Relaxed structures: BeO

Films of BeO with (10-10) faces were cut to different thicknesses. Each has the bulk's composition, and bare surfaces. The in-plane lattice was held at the bulk's, and all atoms relaxed.

The (10-10) surface of BeO (P63mc), 14.0 Å film, relaxed in PBEsol (Quantum ESPRESSO):
24
Lattice="2.6949 0 0 0 4.3757 0 0 0 25.4522" pbc="T T F"
O 1.347 2.751 6.534
Be 1.347 4.236 6.762
O 0 0.543 7.241
Be 0 2.208 7.173
O 0 2.735 8.842
Be 0 4.372 8.871
O 1.347 0.547 9.608
Be 1.347 2.209 9.598
Be 1.347 0.009 11.175
O 1.347 2.735 11.171
O 0 0.547 11.946
Be 0 2.202 11.945
Be 0 0.014 13.507
O 0 2.735 13.506
O 1.347 0.547 14.281
Be 1.347 2.197 14.277
O 1.347 2.735 15.844
Be 1.347 0.022 15.854
O 0 0.548 16.61
Be 0 2.184 16.581
O 0 2.73 18.211
Be 0 0.02 18.279
Be 1.347 2.049 18.69
O 1.347 0.564 18.918

The (10-10) surface of BeO (P63mc), 18.7 Å film, relaxed in PBEsol (Quantum ESPRESSO):
32
Lattice="2.6949 0 0 0 4.3757 0 0 0 30.1218" pbc="T T F"
O 1.347 2.748 6.535
Be 1.347 4.233 6.763
O 0 0.539 7.242
Be 0 2.204 7.174
O 0 2.732 8.843
Be 0 4.368 8.872
O 1.347 0.543 9.608
Be 1.347 2.206 9.598
Be 1.347 0.006 11.175
O 1.347 2.732 11.171
O 0 0.544 11.946
Be 0 2.199 11.945
Be 0 0.01 13.505
O 0 2.733 13.505
O 1.347 0.545 14.282
Be 1.347 2.199 14.282
Be 1.347 0.011 15.839
O 1.347 2.733 15.84
O 0 0.545 16.617
Be 0 2.198 16.617
Be 0 0.011 18.176
O 0 2.732 18.176
Be 1.347 2.194 18.947
O 1.347 0.544 18.95
Be 1.347 0.018 20.523
O 1.347 2.731 20.514
O 0 0.544 21.279
Be 0 2.18 21.25
Be 0 0.016 22.947
O 0 2.727 22.88
Be 1.347 2.045 23.359
O 1.347 0.56 23.587
